Crystal record: CaYAsS (R3m)

This crystal was derived from CaYPS (R3m) by replacing P by As.

Method
We optimised the atoms and lattice with plane-wave r2SCAN in VASP, keeping the symmetry. We then ran the hybrid HSE06 (VASP) on the result.

Computing times, on virtual CPUs of a shared Intel Xeon server
Method | k-points | One run
r2SCAN (VASP) | 10×10×10 | not given
rSCAN (GPAW) | 10×10×10 | 13 min on 2 CPUs
LC-ωPBE (VASP) | 6×6×6 | not given
HSE06 (VASP) | 10×10×10 | not given
RPA@r2SCAN (VASP) | n/a | not given
One run is the wall time to compute the 4-atom cell from scratch, at fixed geometry with those k-points, plus any analysis of its bands, orbitals and charges, which differs between methods. HSE06 (VASP) takes its exact exchange from every second k-point along each axis. The RPA's time for a cell covers about twenty starts of its program, on the primitive cell and several k-meshes, which count as one run.

The formation energy's elemental references include the S8 molecule. A mobility here is the drift mobility that phonons alone allow, with no impurities, defects or alloy disorder; a Hall mobility can be 0.6 to 2 times that. It is from the Boltzmann equation at the r2SCAN geometry, with bands fitted to a separate HSE06 run and spin–orbit coupling added. The phonons and couplings are PBEsol's, as the program for them takes no meta-GGA. The phonons are adjusted to match the speeds of sound and zone-centre vibrations of r2SCAN (VASP), and PBEsol's permittivity is lowered by a rule tuned to measured ones. In tests with r2SCAN the mobility was 0.7 to 1.2 times the highest measured one for the purest crystals (Si, Ge, GaAs and InP). Across 33 crystals this ratio was typically 1.3, as it was with PBEsol, and between 0.8 and 5 in four cases out of five. A change of under about 10% can be numerical.

Structure
The crystal is trigonal, R3m (No. 160, hexagonal axes), with a = 4.092 Å, c = 20.105 Å. Its sites are As 3a (0, 0, 0.7519); S 3a (0, 0, 0.2451); Ca 3a (0, 0, 0.9985); Y 3a (0, 0, 0.4964).

Properties
Property | r2SCAN | HSE06
Band gap (eV) | 0.70 | 1.01
Formation energy (eV/atom) | −2.065 | n/a
Volume per atom (Å³) | 24.30 | n/a
Electron mobility at 300 K (mean over directions), in cm²/(V s) | 138 | n/a

In r2SCAN the gap is indirect; the conduction edge is mainly Y d and Ca d. LC-ωPBE typically makes a semiconductor's gap 4.5 eV too wide. The hybrid LC-ωPBE in the program VASP disagrees on the band gap, giving 5.19 eV. Local-orbital LDA in the program SIESTA disagrees on the band gap, giving 0.00 eV.

Stability
At 0 K, r2SCAN finds no imaginary vibration at the zone centre. The RPA's numerical error is about 5 meV per atom in a crystal with a clear gap and 15 in one without, or at times three times that, so it doesn't resolve smaller differences. In RPA@r2SCAN (VASP), at the r2SCAN geometry, this crystal's formation energy from the elements is −2.030 eV/atom.